Crystal record: TiTa2W2C5 (Imm2)

TiTa2W2C5 was modelled from HfTa2W2C5 (Imm2; itself made from TaC by substitution) by replacing Hf by Ti.

How was it computed?
We optimised the atoms and lattice with plane-wave r2SCAN in VASP, keeping the symmetry. For comparison we relaxed it with the machine-learned potential PET-OMat-S.

Computing times, on virtual CPUs of a shared server
Method | k-points | One run
r2SCAN (VASP) | 10×10×10 | not given
r2SCAN (GPAW) | 10×10×10 | 25 min on 8 CPUs
PET-OMat-S | n/a | under 1 s on 1 CPU
One run is the wall time to compute the 10-atom cell from scratch, at fixed geometry with those k-points, plus any analysis of its bands, orbitals and charges, which differs between methods.

A machine-learned potential finds that this structure, once disturbed, distorts and gains at least 7 meV per atom. The density of states is a broadened average over interpolated bands, and can be 20% or more from the value at the Fermi level itself. The formation energy's elemental references include diamond-cubic C.

Where are the atoms?
The crystal is orthorhombic (Imm2). Its primitive cell in fractional coordinates:
a, b, c = 3.109, 4.392, 8.246 Å; α, β, γ = 105.45°, 100.87°, 90°
C 0.0017 0.5017 0.0034
C 0.5993 0.0993 0.1987
C 0.1983 0.6983 0.3965
C 0.799 0.299 0.5981
C 0.4018 0.9018 0.8036
Ti 0.0011 0.0011 0.0023
Ta 0.8 0.8 0.6
Ta 0.4021 0.4021 0.8043
W 0.5979 0.5979 0.1957
W 0.1987 0.1987 0.3974

What is known of its stability?
At 0 K, PET-OMat-S finds it unstable against strain.

What does the calculation predict?
Property | r2SCAN | PET-OMat-S
Formation energy (eV/atom) | −0.447 | −0.371
Volume per atom (Å³) | 10.64 | 10.74
Density of states at E_F (states/eV per atom) | 0.39 | n/a

It has no band gap in r2SCAN, and the states at the Fermi level are mainly W d and Ta d.